Relaxed structures: CuAgCl2

Hydrostatic pressure was applied to CuAgCl2. The atoms and the lattice relaxed at each pressure.

CuAgCl2 (P-4m2), at 1 GPa, relaxed in PBEsol (VASP):
{"group": "P-4m2", "cell": {"a": 3.736, "c": 6.045}, "sites": [["Ag", "1c", 0.5, 0.5, 0.5], ["Cl", "2g", 0, 0.5, 0.2156], ["Cu", "1a", 0, 0, 0]]}

CuAgCl2 (P-4m2), at 2 GPa, relaxed in PBEsol (VASP) (doubtful):
{"group": "P-4m2", "cell": {"a": 3.668, "c": 6.136}, "sites": [["Ag", "1c", 0.5, 0.5, 0.5], ["Cl", "2g", 0, 0.5, 0.2164], ["Cu", "1a", 0, 0, 0]]}

CuAgCl2 (P-4m2), at 3 GPa, relaxed in PBEsol (VASP):
{"group": "P-4m2", "cell": {"a": 3.591, "c": 6.254}, "sites": [["Ag", "1c", 0.5, 0.5, 0.5], ["Cl", "2g", 0, 0.5, 0.2174], ["Cu", "1a", 0, 0, 0]]}

CuAgCl2 (P-4m2), at 4 GPa, relaxed in PBEsol (VASP):
{"group": "P-4m2", "cell": {"a": 3.516, "c": 6.374}, "sites": [["Ag", "1c", 0.5, 0.5, 0.5], ["Cl", "2g", 0, 0.5, 0.2183], ["Cu", "1a", 0, 0, 0]]}
